Relaxed structures: Ag2AuGaF6

In Ag2AuGaF6, every Au atom was replaced by Cu, In or Hg. Each began in the structure of Ag2AuGaF6, and the atoms and the lattice relaxed within its symmetry.

Ag2AuGaF6 (C2/m), relaxed in r2SCAN+SOC (our DFT code):
{"group": "C2/m", "cell": {"a": 7.0, "b": 8.475, "c": 5.047, "beta": 110.9}, "sites": [["Ag", "4g", 0, 0.1719, 0], ["Au", "2c", 0, 0, 0.5], ["F", "4i", 0.1944, 0.5, 0.3017], ["F", "8j", 0.1524, 0.3431, 0.7447], ["Ga", "2d", 0, 0.5, 0.5]]}

Ag2AuGaF6 (C2/m), relaxed in LDA (SIESTA):
{"group": "C2/m", "cell": {"a": 6.813, "b": 8.053, "c": 4.949, "beta": 109.46}, "sites": [["Ag", "4g", 0, 0.1755, 0], ["Au", "2c", 0, 0, 0.5], ["F", "4i", 0.186, 0.5, 0.2737], ["F", "8j", 0.1617, 0.3328, 0.7321], ["Ga", "2d", 0, 0.5, 0.5]]}

Ag2CuGaF6 (C2/m), relaxed in r2SCAN+SOC (our DFT code):
{"group": "C2/m", "cell": {"a": 6.734, "b": 8.553, "c": 4.974, "beta": 109.26}, "sites": [["Ag", "4g", 0, 0.1634, 0], ["Cu", "2c", 0, 0, 0.5], ["F", "4i", 0.2165, 0.5, 0.3219], ["F", "8j", 0.1484, 0.3435, 0.7488], ["Ga", "2d", 0, 0.5, 0.5]]}

Ag2CuGaF6 (C2/m), relaxed in HSE06 (our DFT code) (doubtful: it relaxed to a cell whose proportions differ from the given one's by over 8%):
{"group": "C2/m", "cell": {"a": 6.945, "b": 8.535, "c": 5.404, "beta": 113.4}, "sites": [["Ag", "4g", 0, 0.1782, 0], ["Cu", "2c", 0, 0, 0.5], ["F", "4i", 0.2136, 0.5, 0.3534], ["F", "8j", 0.1478, 0.344, 0.7477], ["Ga", "2d", 0, 0.5, 0.5]]}

Ag2CuGaF6 (C2/m), relaxed in LDA (SIESTA):
{"group": "C2/m", "cell": {"a": 6.54, "b": 8.293, "c": 4.809, "beta": 107.23}, "sites": [["Ag", "4g", 0, 0.1646, 0], ["Cu", "2c", 0, 0, 0.5], ["F", "4i", 0.2133, 0.5, 0.2927], ["F", "8j", 0.1568, 0.3362, 0.738], ["Ga", "2d", 0, 0.5, 0.5]]}

Ag2InGaF6 (C2/m), unstable to distortion according to a learned potential, relaxed in PBEsol (our DFT code) (doubtful: two programs disagree under PBEsol):
{"group": "C2/m", "cell": {"a": 7.581, "b": 7.534, "c": 5.224, "beta": 114.46}, "sites": [["Ag", "4g", 0, 0.1873, 0], ["F", "4i", 0.1457, 0.5, 0.2823], ["F", "8j", 0.1624, 0.3166, 0.7296], ["Ga", "2d", 0, 0.5, 0.5], ["In", "2c", 0, 0, 0.5]]}

Ag2InGaF6 (C2/m), unstable to distortion according to a learned potential, relaxed in r2SCAN+SOC (our DFT code):
{"group": "C2/m", "cell": {"a": 7.661, "b": 7.485, "c": 5.301, "beta": 115.23}, "sites": [["Ag", "4g", 0, 0.1938, 0], ["F", "4i", 0.1409, 0.5, 0.2831], ["F", "8j", 0.163, 0.3174, 0.7274], ["Ga", "2d", 0, 0.5, 0.5], ["In", "2c", 0, 0, 0.5]]}

Ag2InGaF6 (C2/m), unstable to distortion according to a learned potential, relaxed in HSE06 (our DFT code):
{"group": "C2/m", "cell": {"a": 7.994, "b": 7.617, "c": 5.826, "beta": 120.46}, "sites": [["Ag", "4g", 0, 0.2271, 0], ["F", "4i", 0.1327, 0.5, 0.3082], ["F", "8j", 0.1665, 0.3211, 0.7305], ["Ga", "2d", 0, 0.5, 0.5], ["In", "2c", 0, 0, 0.5]]}

Ag2InGaF6 (C2/m), unstable to distortion according to a learned potential, relaxed in LDA (SIESTA):
{"group": "C2/m", "cell": {"a": 7.523, "b": 7.299, "c": 5.135, "beta": 114.29}, "sites": [["Ag", "4g", 0, 0.1935, 0], ["F", "4i", 0.1385, 0.5, 0.267], ["F", "8j", 0.1662, 0.3112, 0.724], ["Ga", "2d", 0, 0.5, 0.5], ["In", "2c", 0, 0, 0.5]]}

Ag2HgGaF6 (C2/m), unstable to distortion according to a learned potential, relaxed in PBEsol (our DFT code) (doubtful: two programs disagree under PBEsol):
{"group": "C2/m", "cell": {"a": 7.349, "b": 7.787, "c": 5.067, "beta": 112.75}, "sites": [["Ag", "4g", 0, 0.1854, 0], ["F", "4i", 0.1445, 0.5, 0.2652], ["F", "8j", 0.1684, 0.3235, 0.7304], ["Ga", "2d", 0, 0.5, 0.5], ["Hg", "2c", 0, 0, 0.5]]}

Ag2HgGaF6 (C2/m), unstable to distortion according to a learned potential, relaxed in r2SCAN+SOC (our DFT code):
{"group": "C2/m", "cell": {"a": 7.415, "b": 7.709, "c": 5.116, "beta": 112.96}, "sites": [["Ag", "4g", 0, 0.1921, 0], ["F", "4i", 0.1416, 0.5, 0.2661], ["F", "8j", 0.1677, 0.3236, 0.7267], ["Ga", "2d", 0, 0.5, 0.5], ["Hg", "2c", 0, 0, 0.5]]}

Ag2HgGaF6 (C2/m), unstable to distortion according to a learned potential, relaxed in HSE06 (our DFT code) (doubtful: it relaxed to a cell whose proportions differ from the given one's by over 8%):
{"group": "C2/m", "cell": {"a": 7.739, "b": 7.568, "c": 5.596, "beta": 117.6}, "sites": [["Ag", "4g", 0, 0.2082, 0], ["F", "4i", 0.1425, 0.5, 0.3024], ["F", "8j", 0.1634, 0.32, 0.7308], ["Ga", "2d", 0, 0.5, 0.5], ["Hg", "2c", 0, 0, 0.5]]}

Ag2HgGaF6 (C2/m), unstable to distortion according to a learned potential, relaxed in LDA (SIESTA):
{"group": "C2/m", "cell": {"a": 7.235, "b": 7.458, "c": 4.972, "beta": 111.47}, "sites": [["Ag", "4g", 0, 0.1906, 0], ["F", "4i", 0.1401, 0.5, 0.2489], ["F", "8j", 0.1709, 0.3149, 0.7177], ["Ga", "2d", 0, 0.5, 0.5], ["Hg", "2c", 0, 0, 0.5]]}

Ag2InGaF6 (C2/m), held on the lattice of Ag2AuGaF6, relaxed in r2SCAN (our DFT code) (doubtful: two programs disagree under PBEsol):
{"group": "C2/m", "cell": {"a": 6.995, "b": 8.445, "c": 5.068, "beta": 110.94}, "sites": [["Ag", "4g", 0, 0.1809, 0], ["F", "4i", 0.151, 0.5, 0.2633], ["F", "8j", 0.1659, 0.3334, 0.722], ["Ga", "2d", 0, 0.5, 0.5], ["In", "2c", 0, 0, 0.5]]}

Ag2InGaF6 (C2/m), held on the lattice of Ag2AuGaF6, relaxed in PBEsol (our DFT code) (doubtful: two programs disagree under PBEsol):
{"group": "C2/m", "cell": {"a": 6.981, "b": 8.547, "c": 5.005, "beta": 111.05}, "sites": [["Ag", "4g", 0, 0.1718, 0], ["F", "4i", 0.1542, 0.5, 0.2648], ["F", "8j", 0.1649, 0.3329, 0.7282], ["Ga", "2d", 0, 0.5, 0.5], ["In", "2c", 0, 0, 0.5]]}

Ag2InGaF6 (C2/m), held on the lattice of Ag2AuGaF6, relaxed in r2SCAN+SOC (our DFT code):
{"group": "C2/m", "cell": {"a": 7.0, "b": 8.476, "c": 5.048, "beta": 110.91}, "sites": [["Ag", "4g", 0, 0.1808, 0], ["F", "4i", 0.1516, 0.5, 0.2634], ["F", "8j", 0.1656, 0.3339, 0.723], ["Ga", "2d", 0, 0.5, 0.5], ["In", "2c", 0, 0, 0.5]]}

Ag2InGaF6 (C2/m), held on the lattice of Ag2AuGaF6, relaxed in HSE06 (our DFT code):
{"group": "C2/m", "cell": {"a": 7.128, "b": 8.746, "c": 5.239, "beta": 113.14}, "sites": [["Ag", "4g", 0, 0.2332, 0], ["F", "4i", 0.1397, 0.5, 0.2627], ["F", "8j", 0.1759, 0.3432, 0.7166], ["Ga", "2d", 0, 0.5, 0.5], ["In", "2c", 0, 0, 0.5]]}

Ag2InGaF6 (C2/m), held on the lattice of Ag2AuGaF6, relaxed in LDA (SIESTA):
{"group": "C2/m", "cell": {"a": 6.814, "b": 8.052, "c": 4.949, "beta": 109.47}, "sites": [["Ag", "4g", 0, 0.1808, 0], ["F", "4i", 0.1475, 0.5, 0.2437], ["F", "8j", 0.1683, 0.3223, 0.7114], ["Ga", "2d", 0, 0.5, 0.5], ["In", "2c", 0, 0, 0.5]]}
